Relaxed structures: TiRhCu4

In TiRhCu4, every Ti atom was replaced by Sc, Mo or W. Each began in the structure of TiRhCu4, and the atoms and the lattice relaxed within its symmetry.

TiRhCu4 (F-43m), relaxed in LDA (GPAW):
{"group": "F-43m", "cell": {"a": 6.603}, "sites": [["Cu", "16e", 0.1248, 0.1248, 0.6248], ["Rh", "4c", 0.25, 0.25, 0.25], ["Ti", "4a", 0, 0, 0]]}

TiRhCu4 (F-43m), relaxed in SCAN (GPAW):
{"group": "F-43m", "cell": {"a": 6.68}, "sites": [["Cu", "16e", 0.1249, 0.1249, 0.6249], ["Rh", "4c", 0.25, 0.25, 0.25], ["Ti", "4a", 0, 0, 0]]}

ScRhCu4 (F-43m), relaxed in SOGGA (VASP):
{"group": "F-43m", "cell": {"a": 6.767}, "sites": [["Cu", "16e", 0.1245, 0.1245, 0.6245], ["Rh", "4c", 0.25, 0.25, 0.25], ["Sc", "4a", 0, 0, 0]]}

ScRhCu4 (F-43m), relaxed in LDA (GPAW):
{"group": "F-43m", "cell": {"a": 6.711}, "sites": [["Cu", "16e", 0.1246, 0.1246, 0.6246], ["Rh", "4c", 0.25, 0.25, 0.25], ["Sc", "4a", 0, 0, 0]]}

ScRhCu4 (F-43m), relaxed in SCAN (GPAW):
{"group": "F-43m", "cell": {"a": 6.805}, "sites": [["Cu", "16e", 0.1246, 0.1246, 0.6246], ["Rh", "4c", 0.25, 0.25, 0.25], ["Sc", "4a", 0, 0, 0]]}

ScRhCu4 (F-43m), relaxed in HISS (our DFT code):
{"group": "F-43m", "cell": {"a": 6.864}, "sites": [["Cu", "16e", 0.1245, 0.1245, 0.6245], ["Rh", "4c", 0.25, 0.25, 0.25], ["Sc", "4a", 0, 0, 0]]}

MoRhCu4 (F-43m), relaxed in SOGGA (VASP):
{"group": "F-43m", "cell": {"a": 6.621}, "sites": [["Cu", "16e", 0.1249, 0.1249, 0.6249], ["Mo", "4a", 0, 0, 0], ["Rh", "4c", 0.25, 0.25, 0.25]]}

MoRhCu4 (F-43m), relaxed in LDA (GPAW):
{"group": "F-43m", "cell": {"a": 6.585}, "sites": [["Cu", "16e", 0.1249, 0.1249, 0.6249], ["Mo", "4a", 0, 0, 0], ["Rh", "4c", 0.25, 0.25, 0.25]]}

MoRhCu4 (F-43m), relaxed in SCAN (GPAW):
{"group": "F-43m", "cell": {"a": 6.655}, "sites": [["Cu", "16e", 0.1249, 0.1249, 0.6249], ["Mo", "4a", 0, 0, 0], ["Rh", "4c", 0.25, 0.25, 0.25]]}

MoRhCu4 (F-43m), relaxed in HSE06 (our DFT code):
{"group": "F-43m", "cell": {"a": 6.682}, "sites": [["Cu", "16e", 0.1248, 0.1248, 0.6248], ["Mo", "4a", 0, 0, 0], ["Rh", "4c", 0.25, 0.25, 0.25]]}

MoRhCu4 (F-43m), relaxed in HISS (our DFT code):
{"group": "F-43m", "cell": {"a": 6.66}, "sites": [["Cu", "16e", 0.1247, 0.1247, 0.6247], ["Mo", "4a", 0, 0, 0], ["Rh", "4c", 0.25, 0.25, 0.25]]}

WRhCu4 (F-43m), relaxed in PBEsol (our DFT code):
{"group": "F-43m", "cell": {"a": 6.629}, "sites": [["Cu", "16e", 0.1249, 0.1249, 0.6249], ["Rh", "4c", 0.25, 0.25, 0.25], ["W", "4a", 0, 0, 0]]}

WRhCu4 (F-43m), relaxed in SOGGA (VASP):
{"group": "F-43m", "cell": {"a": 6.613}, "sites": [["Cu", "16e", 0.1249, 0.1249, 0.6249], ["Rh", "4c", 0.25, 0.25, 0.25], ["W", "4a", 0, 0, 0]]}

WRhCu4 (F-43m), relaxed in LDA (GPAW):
{"group": "F-43m", "cell": {"a": 6.577}, "sites": [["Cu", "16e", 0.1249, 0.1249, 0.6249], ["Rh", "4c", 0.25, 0.25, 0.25], ["W", "4a", 0, 0, 0]]}

WRhCu4 (F-43m), relaxed in SCAN (GPAW):
{"group": "F-43m", "cell": {"a": 6.636}, "sites": [["Cu", "16e", 0.125, 0.125, 0.625], ["Rh", "4c", 0.25, 0.25, 0.25], ["W", "4a", 0, 0, 0]]}

WRhCu4 (F-43m), relaxed in HSE06 (our DFT code):
{"group": "F-43m", "cell": {"a": 6.671}, "sites": [["Cu", "16e", 0.1249, 0.1249, 0.6249], ["Rh", "4c", 0.25, 0.25, 0.25], ["W", "4a", 0, 0, 0]]}

WRhCu4 (F-43m), relaxed in HISS (our DFT code):
{"group": "F-43m", "cell": {"a": 6.647}, "sites": [["Cu", "16e", 0.1248, 0.1248, 0.6248], ["Rh", "4c", 0.25, 0.25, 0.25], ["W", "4a", 0, 0, 0]]}

ScRhCu4 (F-43m), held on the lattice of TiRhCu4, relaxed in r2SCAN (our DFT code):
{"group": "F-43m", "cell": {"a": 6.693}, "sites": [["Cu", "16e", 0.1246, 0.1246, 0.6246], ["Rh", "4c", 0.25, 0.25, 0.25], ["Sc", "4a", 0, 0, 0]]}

ScRhCu4 (F-43m), held on the lattice of TiRhCu4, relaxed in PBEsol (our DFT code):
{"group": "F-43m", "cell": {"a": 6.664}, "sites": [["Cu", "16e", 0.1246, 0.1246, 0.6246], ["Rh", "4c", 0.25, 0.25, 0.25], ["Sc", "4a", 0, 0, 0]]}

ScRhCu4 (F-43m), held on the lattice of TiRhCu4, relaxed in SOGGA (VASP):
{"group": "F-43m", "cell": {"a": 6.648}, "sites": [["Cu", "16e", 0.1245, 0.1245, 0.6245], ["Rh", "4c", 0.25, 0.25, 0.25], ["Sc", "4a", 0, 0, 0]]}

ScRhCu4 (F-43m), held on the lattice of TiRhCu4, relaxed in LDA (GPAW):
{"group": "F-43m", "cell": {"a": 6.603}, "sites": [["Cu", "16e", 0.1246, 0.1246, 0.6246], ["Rh", "4c", 0.25, 0.25, 0.25], ["Sc", "4a", 0, 0, 0]]}

ScRhCu4 (F-43m), held on the lattice of TiRhCu4, relaxed in SCAN (GPAW):
{"group": "F-43m", "cell": {"a": 6.68}, "sites": [["Cu", "16e", 0.1246, 0.1246, 0.6246], ["Rh", "4c", 0.25, 0.25, 0.25], ["Sc", "4a", 0, 0, 0]]}

ScRhCu4 (F-43m), held on the lattice of TiRhCu4, relaxed in HSE06 (our DFT code):
{"group": "F-43m", "cell": {"a": 6.727}, "sites": [["Cu", "16e", 0.1245, 0.1245, 0.6245], ["Rh", "4c", 0.25, 0.25, 0.25], ["Sc", "4a", 0, 0, 0]]}

ScRhCu4 (F-43m), held on the lattice of TiRhCu4, relaxed in HISS (our DFT code):
{"group": "F-43m", "cell": {"a": 6.71}, "sites": [["Cu", "16e", 0.1245, 0.1245, 0.6245], ["Rh", "4c", 0.25, 0.25, 0.25], ["Sc", "4a", 0, 0, 0]]}
